Crystal record: ZnAl2SnN4 (I-4)

ZnAl2SnN4 was built from ZnGa2SnN4 (I-4; itself made from InAlN2 by substitution) by replacing Ga by Al.

The geometry is from r2SCAN (VASP, 520 eV cutoff) under symmetry constraints. Single-point runs followed with the hybrid HSE06 (VASP).

Computing times, on virtual CPUs of a shared Intel Xeon server
Method | k-points | One run
r2SCAN (VASP) | 8×8×8 | 5.4 min on 2 CPUs
HLE17 (VASP) | 8×8×8 | 11 min on 1 CPU
revPBE0 (VASP) | 4×4×4 | 9.4 min on 4 CPUs
HSE06 (VASP) | 5×5×5 | 8.3 min on 16 CPUs
One run is the wall time to compute the 8-atom cell from scratch, at fixed geometry with those k-points, plus any analysis of its bands, orbitals and charges, which differs between methods. Semilocal runs correct the energies, forces and stresses of revPBE0 (VASP) for a coarse k-mesh, and a single run's time leaves them out.

A mobility here is the drift mobility that phonons alone allow, with no impurities, defects or alloy disorder; a Hall mobility can be 0.6 to 2 times that. It is from the Boltzmann equation at the r2SCAN geometry, with bands fitted to a separate HSE06 run and spin–orbit coupling added. The phonons and couplings are PBEsol's, as the program for them takes no meta-GGA. The phonons are adjusted to match the speeds of sound and zone-centre vibrations of r2SCAN (VASP), and PBEsol's permittivity is lowered by a rule tuned to measured ones. In tests with r2SCAN the mobility was 0.7 to 1.2 times the highest measured one for the purest crystals (Si, Ge, GaAs and InP). Across 33 crystals this ratio was typically 1.3, as it was with PBEsol, and between 0.8 and 5 in four cases out of five. A change of under about 10% can be numerical. For holes, two kinds of valley lie so close in energy that HSE06's usual error could change the mobility greatly.

Tetragonal, I-4 (No. 82), with a = 4.574 Å, c = 9.038 Å
N 8g (0.283, 0.251, 0.126)
Zn 2c (0, 1/2, 1/4)
Al 2d (1/2, 0, 1/4), 2b (0, 0, 1/2)
Sn 2a (0, 0, 0)

Property | r2SCAN | HSE06
Band gap (eV) | 2.24 | 3.04
Formation energy (eV/atom) | −0.894 | n/a
Volume per atom (Å³) | 11.82 | n/a
Electron mobility at 300 K (mean over directions), in cm²/(V s) | 711 | n/a

In r2SCAN the gap is direct; the valence edge is mainly N p.

At 0 K, r2SCAN finds no imaginary vibration at the zone centre.